Relaxed structures: Hg3Bi2

In Hg3Bi2, every Hg atom was replaced by Mg, Zn, Cd or Sn. Each began in the structure of Hg3Bi2, and the atoms and the lattice relaxed within its symmetry.

Cd3Bi2 (Pn-3m), unstable to distortion according to a learned potential, relaxed in PBE (GPAW):
{"group": "Pn-3m", "origin": 2, "cell": {"a": 7.028}, "sites": [["Bi", "4b", 0, 0, 0], ["Cd", "6d", 0.25, 0.25, 0.75]]}

Sn3Bi2 (Pn-3m), unstable to distortion according to a learned potential, relaxed in PBE (GPAW):
{"group": "Pn-3m", "origin": 2, "cell": {"a": 7.311}, "sites": [["Bi", "4b", 0, 0, 0], ["Sn", "6d", 0.25, 0.25, 0.75]]}

Sn3Bi2 (Pn-3m), held on the lattice of Hg3Bi2, relaxed in PBE (GPAW):
{"group": "Pn-3m", "origin": 2, "cell": {"a": 7.115}, "sites": [["Bi", "4b", 0, 0, 0], ["Sn", "6d", 0.25, 0.25, 0.75]]}
